Relaxed structures: Co2Pt3NiCu2

In Co2Pt3NiCu2, a fraction x of the Cu atoms was replaced by Au. Every composition used one cell of 16 atoms with 4 of these sites, and the atoms and the lattice relaxed.

Co2Pt3NiCu2 (P-1), spin-polarized, relaxed in PBEsol:
{"group": "P-1", "cell": {"a": 2.663, "b": 4.44, "c": 9.091, "alpha": 99.95, "beta": 90.0, "gamma": 107.42}, "sites": [["Co", "2i", 0.2456, 0.4912, 0.1084], ["Cu", "2i", 0.2523, 0.5046, 0.632], ["Ni", "1d", 0.5, 0, 0], ["Pt", "1f", 0.5, 0, 0.5], ["Pt", "2i", 0.0046, 0.0093, 0.7634]]}

Co2Pt3NiAu2 (P-1), spin-polarized, relaxed in PBEsol:
{"group": "P-1", "cell": {"a": 2.744, "b": 4.652, "c": 9.34, "alpha": 79.31, "beta": 90.0, "gamma": 72.86}, "sites": [["Au", "2i", 0.2582, 0.4837, 0.6421], ["Co", "2i", 0.2424, 0.5153, 0.1013], ["Ni", "1d", 0.5, 0, 0], ["Pt", "1f", 0.5, 0, 0.5], ["Pt", "2i", 0.016, 0.968, 0.7776]]}
